Relaxed structures: ZrIrCoAl

In ZrIrCoAl, every Ir atom was replaced by Zn, Ru, Rh or Pt. Each began in the structure of ZrIrCoAl, and the atoms and the lattice relaxed within its symmetry.

ZrIrCoAl (F-43m), spin-polarized, relaxed in rev-vdW-DF2 (VASP):
{"group": "F-43m", "cell": {"a": 6.215}, "sites": [["Al", "4b", 0, 0, 0.5], ["Co", "4c", 0.25, 0.25, 0.25], ["Ir", "4d", 0.25, 0.25, 0.75], ["Zr", "4a", 0, 0, 0]]}

ZrIrCoAl (F-43m), spin-polarized, relaxed in vdW-DF2 (VASP):
{"group": "F-43m", "cell": {"a": 6.372}, "sites": [["Al", "4b", 0, 0, 0.5], ["Co", "4c", 0.25, 0.25, 0.25], ["Ir", "4d", 0.25, 0.25, 0.75], ["Zr", "4a", 0, 0, 0]]}

ZrZnCoAl (F-43m), relaxed in PBEsol (our DFT code):
{"group": "F-43m", "cell": {"a": 6.145}, "sites": [["Al", "4b", 0, 0, 0.5], ["Co", "4c", 0.25, 0.25, 0.25], ["Zn", "4d", 0.25, 0.25, 0.75], ["Zr", "4a", 0, 0, 0]]}

ZrZnCoAl (F-43m), relaxed in rev-vdW-DF2 (VASP):
{"group": "F-43m", "cell": {"a": 6.186}, "sites": [["Al", "4b", 0, 0, 0.5], ["Co", "4d", 0.25, 0.25, 0.75], ["Zn", "4c", 0.25, 0.25, 0.25], ["Zr", "4a", 0, 0, 0]]}

ZrZnCoAl (F-43m), relaxed in vdW-DF2 (VASP):
{"group": "F-43m", "cell": {"a": 6.338}, "sites": [["Al", "4b", 0, 0, 0.5], ["Co", "4d", 0.25, 0.25, 0.75], ["Zn", "4c", 0.25, 0.25, 0.25], ["Zr", "4a", 0, 0, 0]]}

ZrZnCoAl (F-43m), relaxed in HSE06 (our DFT code):
{"group": "F-43m", "cell": {"a": 6.166}, "sites": [["Al", "4b", 0, 0, 0.5], ["Co", "4c", 0.25, 0.25, 0.25], ["Zn", "4d", 0.25, 0.25, 0.75], ["Zr", "4a", 0, 0, 0]]}

ZrZnCoAl (F-43m), relaxed in HISS (our DFT code):
{"group": "F-43m", "cell": {"a": 6.143}, "sites": [["Al", "4b", 0, 0, 0.5], ["Co", "4d", 0.25, 0.25, 0.75], ["Zn", "4c", 0.25, 0.25, 0.25], ["Zr", "4a", 0, 0, 0]]}

ZrRuCoAl (F-43m), relaxed in rev-vdW-DF2 (VASP):
{"group": "F-43m", "cell": {"a": 6.152}, "sites": [["Al", "4b", 0, 0, 0.5], ["Co", "4d", 0.25, 0.25, 0.75], ["Ru", "4c", 0.25, 0.25, 0.25], ["Zr", "4a", 0, 0, 0]]}

ZrRuCoAl (F-43m), relaxed in vdW-DF2 (VASP):
{"group": "F-43m", "cell": {"a": 6.301}, "sites": [["Al", "4b", 0, 0, 0.5], ["Co", "4d", 0.25, 0.25, 0.75], ["Ru", "4c", 0.25, 0.25, 0.25], ["Zr", "4a", 0, 0, 0]]}

ZrRuCoAl (F-43m), relaxed in HSE06 (our DFT code):
{"group": "F-43m", "cell": {"a": 6.129}, "sites": [["Al", "4b", 0, 0, 0.5], ["Co", "4d", 0.25, 0.25, 0.75], ["Ru", "4c", 0.25, 0.25, 0.25], ["Zr", "4a", 0, 0, 0]]}

ZrRuCoAl (F-43m), relaxed in HISS (our DFT code):
{"group": "F-43m", "cell": {"a": 6.111}, "sites": [["Al", "4b", 0, 0, 0.5], ["Co", "4d", 0.25, 0.25, 0.75], ["Ru", "4c", 0.25, 0.25, 0.25], ["Zr", "4a", 0, 0, 0]]}

ZrRhCoAl (F-43m), spin-polarized, not the ground state, relaxed in PBEsol (our DFT code):
{"group": "F-43m", "cell": {"a": 6.148}, "sites": [["Al", "4b", 0, 0, 0.5], ["Co", "4c", 0.25, 0.25, 0.25], ["Rh", "4d", 0.25, 0.25, 0.75], ["Zr", "4a", 0, 0, 0]]}

ZrRhCoAl (F-43m), spin-polarized, not the ground state, relaxed in rev-vdW-DF2 (VASP):
{"group": "F-43m", "cell": {"a": 6.185}, "sites": [["Al", "4b", 0, 0, 0.5], ["Co", "4d", 0.25, 0.25, 0.75], ["Rh", "4c", 0.25, 0.25, 0.25], ["Zr", "4a", 0, 0, 0]]}

ZrRhCoAl (F-43m), spin-polarized, not the ground state, relaxed in vdW-DF2 (VASP):
{"group": "F-43m", "cell": {"a": 6.344}, "sites": [["Al", "4b", 0, 0, 0.5], ["Co", "4d", 0.25, 0.25, 0.75], ["Rh", "4c", 0.25, 0.25, 0.25], ["Zr", "4a", 0, 0, 0]]}

ZrRhCoAl (F-43m), spin-polarized, not the ground state, relaxed in HSE06 (our DFT code):
{"group": "F-43m", "cell": {"a": 6.224}, "sites": [["Al", "4b", 0, 0, 0.5], ["Co", "4d", 0.25, 0.25, 0.75], ["Rh", "4c", 0.25, 0.25, 0.25], ["Zr", "4a", 0, 0, 0]]}

ZrRhCoAl (F-43m), spin-polarized, not the ground state, relaxed in HISS (our DFT code):
{"group": "F-43m", "cell": {"a": 6.222}, "sites": [["Al", "4b", 0, 0, 0.5], ["Co", "4c", 0.25, 0.25, 0.25], ["Rh", "4d", 0.25, 0.25, 0.75], ["Zr", "4a", 0, 0, 0]]}

ZrPtCoAl (F-43m), spin-polarized, not the ground state, relaxed in rev-vdW-DF2 (VASP):
{"group": "F-43m", "cell": {"a": 6.281}, "sites": [["Al", "4b", 0, 0, 0.5], ["Co", "4d", 0.25, 0.25, 0.75], ["Pt", "4c", 0.25, 0.25, 0.25], ["Zr", "4a", 0, 0, 0]]}

ZrPtCoAl (F-43m), spin-polarized, not the ground state, relaxed in vdW-DF2 (VASP):
{"group": "F-43m", "cell": {"a": 6.455}, "sites": [["Al", "4b", 0, 0, 0.5], ["Co", "4d", 0.25, 0.25, 0.75], ["Pt", "4c", 0.25, 0.25, 0.25], ["Zr", "4a", 0, 0, 0]]}

ZrPtCoAl (F-43m), spin-polarized, not the ground state, relaxed in HSE06 (our DFT code):
{"group": "F-43m", "cell": {"a": 6.31}, "sites": [["Al", "4b", 0, 0, 0.5], ["Co", "4c", 0.25, 0.25, 0.25], ["Pt", "4d", 0.25, 0.25, 0.75], ["Zr", "4a", 0, 0, 0]]}

ZrPtCoAl (F-43m), spin-polarized, not the ground state, relaxed in HISS (our DFT code):
{"group": "F-43m", "cell": {"a": 6.303}, "sites": [["Al", "4b", 0, 0, 0.5], ["Co", "4d", 0.25, 0.25, 0.75], ["Pt", "4c", 0.25, 0.25, 0.25], ["Zr", "4a", 0, 0, 0]]}

ZrPtCoAl (F-43m), spin-polarized, not the ground state, relaxed in LDA (SIESTA) (doubtful):
{"group": "F-43m", "cell": {"a": 6.175}, "sites": [["Al", "4b", 0, 0, 0.5], ["Co", "4d", 0.25, 0.25, 0.75], ["Pt", "4c", 0.25, 0.25, 0.25], ["Zr", "4a", 0, 0, 0]]}
